Relaxed structures: Ba3Ga3Si2TaO14

In Ba3Ga3Si2TaO14, one Ga atom in 6 was replaced by Zn or Ge. All runs used one cell of 46 atoms, in which the atoms and the lattice relaxed.

Ba3Ga3Si2TaO14 (P321), relaxed in HSE06:
{"group": "P321", "cell": {"a": 8.553, "c": 5.192}, "sites": [["Ba", "3e", 0, 0.4289, 0], ["Ga", "3f", 0, 0.7432, 0.5], ["O", "2d", "1/3", "2/3", 0.7873], ["O", "6g", 0.1075, 0.2162, 0.7741], ["O", "6g", 0.1746, 0.6987, 0.3556], ["Si", "2d", "1/3", "2/3", 0.4805], ["Ta", "1a", 0, 0, 0]]}

Ba3Ga3Si2TaO14 (P321), relaxed in r2SCAN:
{"group": "P321", "cell": {"a": 8.538, "c": 5.195}, "sites": [["Ba", "3e", 0, 0.431, 0], ["Ga", "3f", 0, 0.7441, 0.5], ["O", "2d", "1/3", "2/3", 0.7879], ["O", "6g", 0.1073, 0.2171, 0.7741], ["O", "6g", 0.176, 0.7013, 0.3553], ["Si", "2d", "1/3", "2/3", 0.4809], ["Ta", "1a", 0, 0, 0]]}

Ba3Ga3Si2TaO14 (P321), relaxed in HISS:
{"group": "P321", "cell": {"a": 8.518, "c": 5.166}, "sites": [["Ba", "3e", 0, 0.5705, 0], ["Ga", "3f", 0, 0.2568, 0.5], ["O", "2d", "1/3", "2/3", 0.2126], ["O", "6g", 0.1077, 0.8919, 0.2266], ["O", "6g", 0.1749, 0.4757, 0.6425], ["Si", "2d", "1/3", "2/3", 0.5193], ["Ta", "1a", 0, 0, 0]]}

Zn substituting for Ga in Ba3Ga3Si2TaO14 (P321), 1 in 6, spin-polarized, relaxed in HSE06:
{"group": "C2", "cell": {"a": 14.875, "b": 8.568, "c": 10.417, "beta": 90.25}, "sites": [["Ba", "4c", 0.0002, 0.5669, 0.2456], ["Ba", "4c", 0.2133, 0.2175, 0.2445], ["Ba", "4c", 0.2152, 0.213, 0.7493], ["Ga", "2b", 0, 0.2592, 0.5], ["Ga", "4c", 0.1289, 0.8758, 0.0018], ["Ga", "4c", 0.1303, 0.8667, 0.5009], ["O", "4c", 0.0523, 0.1659, 0.3605], ["O", "4c", 0.0541, 0.8338, 0.3651], ["O", "4c", 0.0543, 0.8432, 0.8638], ["O", "4c", 0.0584, 0.1548, 0.8593], ["O", "4c", 0.0874, 0.3886, 0.5728], ["O", "4c", 0.0916, 0.3916, 0.0779], ["O", "4c", 0.1068, 0.9981, 0.6336], ["O", "4c", 0.1076, 0.9992, 0.1414], ["O", "4c", 0.1515, 0.679, 0.0711], ["O", "4c", 0.1527, 0.6727, 0.5747], ["O", "4c", 0.1665, 0.5, 0.3581], ["O", "4c", 0.1667, 0.5006, 0.858], ["O", "4c", 0.2354, 0.9453, 0.9276], ["O", "4c", 0.238, 0.9331, 0.4274], ["Si", "4c", 0.1671, 0.4988, 0.5111], ["Si", "4c", 0.1673, 0.5024, 0.0113], ["Ta", "4c", 0.0013, 0.9956, 0.2552], ["Zn", "2a", 0, 0.2559, 0]]}

Zn substituting for Ga in Ba3Ga3Si2TaO14 (P321), 1 in 6, spin-polarized, relaxed in PBEsol:
{"group": "C2", "cell": {"a": 14.783, "b": 8.506, "c": 10.374, "beta": 90.21}, "sites": [["Ba", "4c", 0.0002, 0.5664, 0.246], ["Ba", "4c", 0.2143, 0.2169, 0.2474], ["Ba", "4c", 0.2153, 0.2146, 0.7487], ["Ga", "2b", 0, 0.2565, 0.5], ["Ga", "4c", 0.1274, 0.8745, 0.0017], ["Ga", "4c", 0.1279, 0.8692, 0.4991], ["O", "4c", 0.0519, 0.8362, 0.8648], ["O", "4c", 0.052, 0.8317, 0.3634], ["O", "4c", 0.0567, 0.1621, 0.3636], ["O", "4c", 0.0586, 0.1608, 0.8555], ["O", "4c", 0.0873, 0.3866, 0.5762], ["O", "4c", 0.0918, 0.3877, 0.0785], ["O", "4c", 0.1082, 0.0022, 0.6344], ["O", "4c", 0.1087, 0.0031, 0.14], ["O", "4c", 0.1508, 0.6782, 0.0753], ["O", "4c", 0.1508, 0.6746, 0.5767], ["O", "4c", 0.166, 0.4995, 0.3571], ["O", "4c", 0.168, 0.5013, 0.8573], ["O", "4c", 0.2341, 0.9443, 0.9239], ["O", "4c", 0.237, 0.9359, 0.4247], ["Si", "4c", 0.1668, 0.4992, 0.5117], ["Si", "4c", 0.1682, 0.5014, 0.0122], ["Ta", "4c", 0.0007, 0.9995, 0.7487], ["Zn", "2a", 0, 0.2518, 0]]}

Zn substituting for Ga in Ba3Ga3Si2TaO14 (P321), 1 in 6, spin-polarized, relaxed in r2SCAN:
{"group": "C2", "cell": {"a": 14.842, "b": 8.531, "c": 10.424, "beta": 90.22}, "sites": [["Ba", "4c", 0.0004, 0.5649, 0.2456], ["Ba", "4c", 0.2151, 0.2178, 0.2456], ["Ba", "4c", 0.2162, 0.2147, 0.7495], ["Ga", "2b", 0, 0.2583, 0.5], ["Ga", "4c", 0.1282, 0.8756, 0.0017], ["Ga", "4c", 0.1293, 0.8685, 0.5003], ["O", "4c", 0.0536, 0.8334, 0.3647], ["O", "4c", 0.0538, 0.1664, 0.3612], ["O", "4c", 0.0544, 0.8414, 0.8634], ["O", "4c", 0.0585, 0.1565, 0.8591], ["O", "4c", 0.0881, 0.3867, 0.5731], ["O", "4c", 0.0921, 0.3872, 0.0768], ["O", "4c", 0.1072, 0.0006, 0.6334], ["O", "4c", 0.1082, 0.9997, 0.1412], ["O", "4c", 0.1494, 0.6775, 0.0714], ["O", "4c", 0.1509, 0.6736, 0.5746], ["O", "4c", 0.1665, 0.5001, 0.3578], ["O", "4c", 0.1668, 0.5003, 0.8573], ["O", "4c", 0.235, 0.946, 0.9278], ["O", "4c", 0.2372, 0.9364, 0.4272], ["Si", "4c", 0.167, 0.4993, 0.5108], ["Si", "4c", 0.1671, 0.501, 0.0107], ["Ta", "4c", 0.0009, 0.9977, 0.2544], ["Zn", "2a", 0, 0.2514, 0]]}

Zn substituting for Ga in Ba3Ga3Si2TaO14 (P321), 1 in 6, spin-polarized, relaxed in HISS:
{"group": "C2", "cell": {"a": 14.816, "b": 8.533, "c": 10.365, "beta": 90.27}, "sites": [["Ba", "4c", 0.0001, 0.5662, 0.2454], ["Ba", "4c", 0.2135, 0.2177, 0.2447], ["Ba", "4c", 0.2156, 0.2134, 0.7491], ["Ga", "2b", 0, 0.2588, 0.5], ["Ga", "4c", 0.1287, 0.8756, 0.0014], ["Ga", "4c", 0.1305, 0.8669, 0.5011], ["O", "4c", 0.0522, 0.165, 0.3613], ["O", "4c", 0.0543, 0.8433, 0.8638], ["O", "4c", 0.0544, 0.8342, 0.3654], ["O", "4c", 0.0581, 0.1561, 0.8594], ["O", "4c", 0.0874, 0.3881, 0.5719], ["O", "4c", 0.092, 0.3912, 0.0767], ["O", "4c", 0.1067, 0.9978, 0.6336], ["O", "4c", 0.1072, 0.999, 0.1406], ["O", "4c", 0.1514, 0.679, 0.0699], ["O", "4c", 0.1523, 0.6727, 0.5738], ["O", "4c", 0.1662, 0.5001, 0.3581], ["O", "4c", 0.1672, 0.5004, 0.8578], ["O", "4c", 0.2351, 0.9457, 0.9282], ["O", "4c", 0.238, 0.9336, 0.4286], ["Si", "4c", 0.1669, 0.4988, 0.511], ["Si", "4c", 0.1675, 0.5024, 0.0111], ["Ta", "4c", 0.0015, 0.9951, 0.2554], ["Zn", "2a", 0, 0.2565, 0]]}

Ge substituting for Ga in Ba3Ga3Si2TaO14 (P321), 1 in 6, spin-polarized, relaxed in HSE06:
{"group": "C2", "cell": {"a": 14.739, "b": 8.469, "c": 10.55, "beta": 90.2}, "sites": [["Ba", "4c", 0.0015, 0.5672, 0.7523], ["Ba", "4c", 0.216, 0.2157, 0.2525], ["Ba", "4c", 0.2174, 0.2149, 0.7466], ["Ga", "2b", 0, 0.2541, 0.5], ["Ga", "4c", 0.1271, 0.872, 0.4986], ["Ga", "4c", 0.1274, 0.8731, 0.0028], ["Ge", "2a", 0, 0.2389, 0], ["O", "4c", 0.0523, 0.1843, 0.8397], ["O", "4c", 0.0528, 0.8338, 0.3633], ["O", "4c", 0.0548, 0.8464, 0.8639], ["O", "4c", 0.0594, 0.1548, 0.371], ["O", "4c", 0.085, 0.3838, 0.0627], ["O", "4c", 0.0865, 0.3872, 0.5735], ["O", "4c", 0.1067, 0.0025, 0.1387], ["O", "4c", 0.1092, 0.9992, 0.6361], ["O", "4c", 0.1473, 0.6723, 0.0721], ["O", "4c", 0.1503, 0.6745, 0.5718], ["O", "4c", 0.1646, 0.4979, 0.3587], ["O", "4c", 0.1684, 0.5041, 0.8556], ["O", "4c", 0.2382, 0.9349, 0.4289], ["O", "4c", 0.2386, 0.9349, 0.9311], ["Si", "4c", 0.1656, 0.4985, 0.51], ["Si", "4c", 0.1662, 0.4993, 0.0062], ["Ta", "4c", 0.0004, 0.0023, 0.7455]]}

Ge substituting for Ga in Ba3Ga3Si2TaO14 (P321), 1 in 6, spin-polarized, relaxed in PBEsol:
{"group": "C2", "cell": {"a": 14.675, "b": 8.435, "c": 10.503, "beta": 90.27}, "sites": [["Ba", "4c", 0.0017, 0.5663, 0.7524], ["Ba", "4c", 0.216, 0.2161, 0.252], ["Ba", "4c", 0.2181, 0.2147, 0.7464], ["Ga", "2b", 0, 0.252, 0.5], ["Ga", "4c", 0.1266, 0.8723, 0.4984], ["Ga", "4c", 0.1267, 0.8743, 0.0018], ["Ge", "2a", 0, 0.2379, 0], ["O", "4c", 0.0521, 0.8305, 0.3624], ["O", "4c", 0.0535, 0.8408, 0.863], ["O", "4c", 0.0556, 0.181, 0.8422], ["O", "4c", 0.0611, 0.1542, 0.3704], ["O", "4c", 0.0853, 0.3842, 0.0675], ["O", "4c", 0.0865, 0.3848, 0.5766], ["O", "4c", 0.1055, 0.01, 0.1349], ["O", "4c", 0.1102, 0.0023, 0.6356], ["O", "4c", 0.1473, 0.6748, 0.0752], ["O", "4c", 0.1492, 0.675, 0.5749], ["O", "4c", 0.1644, 0.4975, 0.3583], ["O", "4c", 0.1691, 0.5035, 0.8557], ["O", "4c", 0.2372, 0.9369, 0.9266], ["O", "4c", 0.2373, 0.9358, 0.4255], ["Si", "4c", 0.1655, 0.4982, 0.5111], ["Si", "4c", 0.1667, 0.5002, 0.008], ["Ta", "4c", 0.0009, 0.0015, 0.7457]]}

Ge substituting for Ga in Ba3Ga3Si2TaO14 (P321), 1 in 6, spin-polarized, relaxed in r2SCAN:
{"group": "C2", "cell": {"a": 14.704, "b": 8.45, "c": 10.564, "beta": 90.2}, "sites": [["Ba", "4c", 0.0015, 0.5648, 0.7529], ["Ba", "4c", 0.2171, 0.2173, 0.2527], ["Ba", "4c", 0.2187, 0.2161, 0.7469], ["Ga", "2b", 0, 0.2532, 0.5], ["Ga", "4c", 0.1266, 0.8726, 0.4988], ["Ga", "4c", 0.1268, 0.8737, 0.0031], ["Ge", "2a", 0, 0.2378, 0], ["O", "4c", 0.0519, 0.1863, 0.8388], ["O", "4c", 0.0526, 0.8324, 0.3635], ["O", "4c", 0.0545, 0.8459, 0.8642], ["O", "4c", 0.0603, 0.1541, 0.372], ["O", "4c", 0.0857, 0.3818, 0.0624], ["O", "4c", 0.087, 0.3851, 0.574], ["O", "4c", 0.1076, 0.0027, 0.1394], ["O", "4c", 0.1099, 0.9995, 0.6365], ["O", "4c", 0.146, 0.6722, 0.0721], ["O", "4c", 0.1488, 0.6745, 0.5722], ["O", "4c", 0.1641, 0.4981, 0.3588], ["O", "4c", 0.1688, 0.504, 0.8553], ["O", "4c", 0.2376, 0.9366, 0.429], ["O", "4c", 0.2378, 0.9369, 0.9309], ["Si", "4c", 0.1654, 0.4985, 0.51], ["Si", "4c", 0.1664, 0.4993, 0.0059], ["Ta", "4c", 0.0003, 0.0021, 0.7451]]}

Ge substituting for Ga in Ba3Ga3Si2TaO14 (P321), 1 in 6, spin-polarized, relaxed in HISS:
{"group": "C2", "cell": {"a": 14.669, "b": 8.422, "c": 10.511, "beta": 90.19}, "sites": [["Ba", "4c", 0.0014, 0.566, 0.7526], ["Ba", "4c", 0.2166, 0.2163, 0.2529], ["Ba", "4c", 0.2179, 0.2156, 0.7467], ["Ga", "2b", 0, 0.2539, 0.5], ["Ga", "4c", 0.127, 0.8724, 0.4986], ["Ga", "4c", 0.1273, 0.873, 0.0033], ["Ge", "2a", 0, 0.2382, 0], ["O", "4c", 0.0516, 0.1864, 0.8384], ["O", "4c", 0.0527, 0.834, 0.3637], ["O", "4c", 0.0549, 0.8477, 0.8646], ["O", "4c", 0.0595, 0.1544, 0.3719], ["O", "4c", 0.085, 0.3821, 0.0608], ["O", "4c", 0.0866, 0.3867, 0.5727], ["O", "4c", 0.1072, 0.0014, 0.1395], ["O", "4c", 0.109, 0.9991, 0.6357], ["O", "4c", 0.1466, 0.6716, 0.0713], ["O", "4c", 0.1498, 0.6747, 0.5709], ["O", "4c", 0.1645, 0.4981, 0.3589], ["O", "4c", 0.1684, 0.5042, 0.8554], ["O", "4c", 0.238, 0.9355, 0.4299], ["O", "4c", 0.2385, 0.9346, 0.9325], ["Si", "4c", 0.1655, 0.4986, 0.51], ["Si", "4c", 0.1661, 0.4987, 0.0058], ["Ta", "4c", 0.0003, 0.0028, 0.7453]]}
